Relaxed structures: Sc4IrAl3

One point defect at a time was put into Sc4IrAl3: Al vacancy (next to 6 Al and 8 Sc); Sc vacancy (next to 6 Al, 2 Ir and 6 Sc); Sc-on-Ir antisite. The perfect cell has 32 atoms. Its lattice was held, and the atoms relaxed.

Sc4IrAl3 (Pmmm), relaxed in r2SCAN:
{"group": "Pmmm", "cell": {"a": 3.479, "b": 4.636, "c": 9.144}, "sites": [["Al", "1h", 0.5, 0.5, 0.5], ["Al", "2s", 0.5, 0, 0.2493], ["Ir", "1f", 0.5, 0.5, 0], ["Sc", "1a", 0, 0, 0], ["Sc", "1c", 0, 0, 0.5], ["Sc", "2r", 0, 0.5, 0.2351]]}

Sc4IrAl3 (Pmmm), relaxed in PBEsol:
{"group": "Pmmm", "cell": {"a": 3.454, "b": 4.6, "c": 9.074}, "sites": [["Al", "1h", 0.5, 0.5, 0.5], ["Al", "2s", 0.5, 0, 0.249], ["Ir", "1f", 0.5, 0.5, 0], ["Sc", "1a", 0, 0, 0], ["Sc", "1c", 0, 0, 0.5], ["Sc", "2r", 0, 0.5, 0.2352]]}

Sc4IrAl3 (Pmmm), relaxed in r2SCAN+SOC:
{"group": "Pmmm", "cell": {"a": 3.491, "b": 4.626, "c": 9.13}, "sites": [["Al", "1h", 0.5, 0.5, 0.5], ["Al", "2s", 0.5, 0, 0.2491], ["Ir", "1f", 0.5, 0.5, 0], ["Sc", "1a", 0, 0, 0], ["Sc", "1c", 0, 0, 0.5], ["Sc", "2r", 0, 0.5, 0.2353]]}

A neutral Al vacancy (next to 6 Al and 8 Sc) in Sc4IrAl3 (Pmmm), 32-atom cell, relaxed in r2SCAN:
{"group": "Fmmm", "cell": {"a": 9.271, "b": 13.918, "c": 18.287}, "sites": [["Al", "4a", 0, 0, 0], ["Al", "8h", 0, 0.248, 0], ["Al", "16j", 0.25, 0.25, 0.1225], ["Al", "16n", 0.2417, 0, 0.1269], ["Ir", "8c", 0, 0.25, 0.25], ["Ir", "8i", 0, 0, 0.2452], ["Sc", "16k", 0.25, 0.1274, 0.25], ["Sc", "16m", 0, 0.1187, 0.3685], ["Sc", "16m", 0, 0.1288, 0.1323], ["Sc", "16o", 0.2363, 0.1183, 0.5]]}

A neutral Al vacancy (next to 6 Al and 8 Sc) in Sc4IrAl3 (Pmmm), 32-atom cell, relaxed in PBEsol:
{"group": "Fmmm", "cell": {"a": 9.2, "b": 13.816, "c": 18.148}, "sites": [["Al", "4a", 0, 0, 0], ["Al", "8h", 0, 0.2472, 0], ["Al", "16j", 0.25, 0.25, 0.1223], ["Al", "16n", 0.2417, 0, 0.1275], ["Ir", "8c", 0, 0.25, 0.25], ["Ir", "8i", 0, 0, 0.2454], ["Sc", "16k", 0.25, 0.1278, 0.25], ["Sc", "16m", 0, 0.1187, 0.3688], ["Sc", "16m", 0, 0.1287, 0.1323], ["Sc", "16o", 0.2354, 0.1178, 0.5]]}

A neutral Al vacancy (next to 6 Al and 8 Sc) in Sc4IrAl3 (Pmmm), 32-atom cell, relaxed in r2SCAN+SOC:
{"group": "Fmmm", "cell": {"a": 9.253, "b": 13.963, "c": 18.26}, "sites": [["Al", "4a", 0, 0, 0], ["Al", "8h", 0, 0.2485, 0], ["Al", "16j", 0.25, 0.25, 0.1226], ["Al", "16n", 0.2411, 0, 0.1271], ["Ir", "8c", 0, 0.25, 0.25], ["Ir", "8i", 0, 0, 0.2448], ["Sc", "16k", 0.25, 0.1275, 0.25], ["Sc", "16m", 0, 0.1184, 0.3686], ["Sc", "16m", 0, 0.129, 0.1321], ["Sc", "16o", 0.2365, 0.1183, 0.5]]}

A neutral Sc vacancy (next to 6 Al, 2 Ir and 6 Sc) in Sc4IrAl3 (Pmmm), 32-atom cell, relaxed in r2SCAN:
{"group": "Fmm2", "cell": {"a": 9.271, "b": 13.918, "c": 18.287}, "sites": [["Al", "8c", 0, 0.123, 0.5072], ["Al", "8c", 0, 0.1238, 0.9939], ["Al", "16e", 0.1853, 0.1095, 0.8732], ["Al", "16e", 0.2492, 0.1289, 0.6265], ["Ir", "8c", 0, 0.1193, 0.2439], ["Ir", "8c", 0, 0.1289, 0.7531], ["Sc", "4a", 0, 0, 0.1271], ["Sc", "4a", 0, 0, 0.3676], ["Sc", "4a", 0, 0, 0.6386], ["Sc", "8b", 0.25, 0.25, 0.2566], ["Sc", "8b", 0.25, 0.25, 0.4922], ["Sc", "8c", 0, 0.2237, 0.3678], ["Sc", "8c", 0, 0.2496, 0.1347], ["Sc", "8d", 0.2462, 0, 0.5023], ["Sc", "8d", 0.2499, 0, 0.2485]]}

A neutral Sc vacancy (next to 6 Al, 2 Ir and 6 Sc) in Sc4IrAl3 (Pmmm), 32-atom cell, relaxed in PBEsol:
{"group": "Fmm2", "cell": {"a": 9.2, "b": 13.816, "c": 18.148}, "sites": [["Al", "8c", 0, 0.1232, 0.5067], ["Al", "8c", 0, 0.1236, 0.9945], ["Al", "16e", 0.1876, 0.1094, 0.8733], ["Al", "16e", 0.2494, 0.1289, 0.6265], ["Ir", "8c", 0, 0.1196, 0.244], ["Ir", "8c", 0, 0.1287, 0.7527], ["Sc", "4a", 0, 0, 0.1275], ["Sc", "4a", 0, 0, 0.3677], ["Sc", "4a", 0, 0, 0.6382], ["Sc", "8b", 0.25, 0.25, 0.2565], ["Sc", "8b", 0.25, 0.25, 0.4922], ["Sc", "8c", 0, 0.2246, 0.3677], ["Sc", "8c", 0, 0.2499, 0.1345], ["Sc", "8d", 0.2461, 0, 0.5026], ["Sc", "8d", 0.2496, 0, 0.7484]]}

A neutral Sc vacancy (next to 6 Al, 2 Ir and 6 Sc) in Sc4IrAl3 (Pmmm), 32-atom cell, relaxed in r2SCAN+SOC:
{"group": "Fmm2", "cell": {"a": 9.253, "b": 13.963, "c": 18.26}, "sites": [["Al", "8c", 0, 0.123, 0.5072], ["Al", "8c", 0, 0.1239, 0.994], ["Al", "16e", 0.1854, 0.1098, 0.8732], ["Al", "16e", 0.2493, 0.1288, 0.6266], ["Ir", "8c", 0, 0.1192, 0.2437], ["Ir", "8c", 0, 0.1288, 0.753], ["Sc", "4a", 0, 0, 0.127], ["Sc", "4a", 0, 0, 0.3677], ["Sc", "4a", 0, 0, 0.6384], ["Sc", "8b", 0.25, 0.25, 0.2566], ["Sc", "8b", 0.25, 0.25, 0.4923], ["Sc", "8c", 0, 0.2236, 0.3678], ["Sc", "8c", 0, 0.2497, 0.1346], ["Sc", "8d", 0.2462, 0, 0.5022], ["Sc", "8d", 0.2499, 0, 0.7487]]}

A neutral Sc-on-Ir antisite in Sc4IrAl3 (Pmmm), 32-atom cell, relaxed in r2SCAN:
{"group": "Fmmm", "cell": {"a": 9.271, "b": 13.918, "c": 18.287}, "sites": [["Al", "8c", 0, 0.25, 0.25], ["Al", "8i", 0, 0, 0.2472], ["Al", "16j", 0.25, 0.25, 0.1276], ["Al", "16n", 0.2401, 0, 0.1211], ["Ir", "4b", 0, 0, 0.5], ["Ir", "8h", 0, 0.2475, 0], ["Sc", "4a", 0, 0, 0], ["Sc", "16k", 0.25, 0.1226, 0.25], ["Sc", "16m", 0, 0.1223, 0.379], ["Sc", "16m", 0, 0.1312, 0.1218], ["Sc", "16o", 0.2376, 0.1309, 0.5]]}

A neutral Sc-on-Ir antisite in Sc4IrAl3 (Pmmm), 32-atom cell, relaxed in PBEsol:
{"group": "Fmmm", "cell": {"a": 9.2, "b": 13.816, "c": 18.148}, "sites": [["Al", "8c", 0, 0.25, 0.25], ["Al", "8i", 0, 0, 0.2491], ["Al", "16j", 0.25, 0.25, 0.127], ["Al", "16n", 0.2426, 0, 0.1213], ["Ir", "4b", 0, 0, 0.5], ["Ir", "8h", 0, 0.2466, 0], ["Sc", "4a", 0, 0, 0], ["Sc", "16k", 0.25, 0.1229, 0.25], ["Sc", "16m", 0, 0.1235, 0.3799], ["Sc", "16m", 0, 0.1301, 0.1225], ["Sc", "16o", 0.239, 0.1302, 0.5]]}

A neutral Sc-on-Ir antisite in Sc4IrAl3 (Pmmm), 32-atom cell, relaxed in r2SCAN+SOC:
{"group": "Fmmm", "cell": {"a": 9.253, "b": 13.963, "c": 18.26}, "sites": [["Al", "8c", 0, 0.25, 0.25], ["Al", "8i", 0, 0, 0.2475], ["Al", "16j", 0.25, 0.25, 0.1277], ["Al", "16n", 0.2406, 0, 0.1209], ["Ir", "4b", 0, 0, 0.5], ["Ir", "8h", 0, 0.2471, 0], ["Sc", "4a", 0, 0, 0], ["Sc", "16k", 0.25, 0.1225, 0.25], ["Sc", "16m", 0, 0.1225, 0.3791], ["Sc", "16m", 0, 0.1309, 0.1219], ["Sc", "16o", 0.2378, 0.1312, 0.5]]}
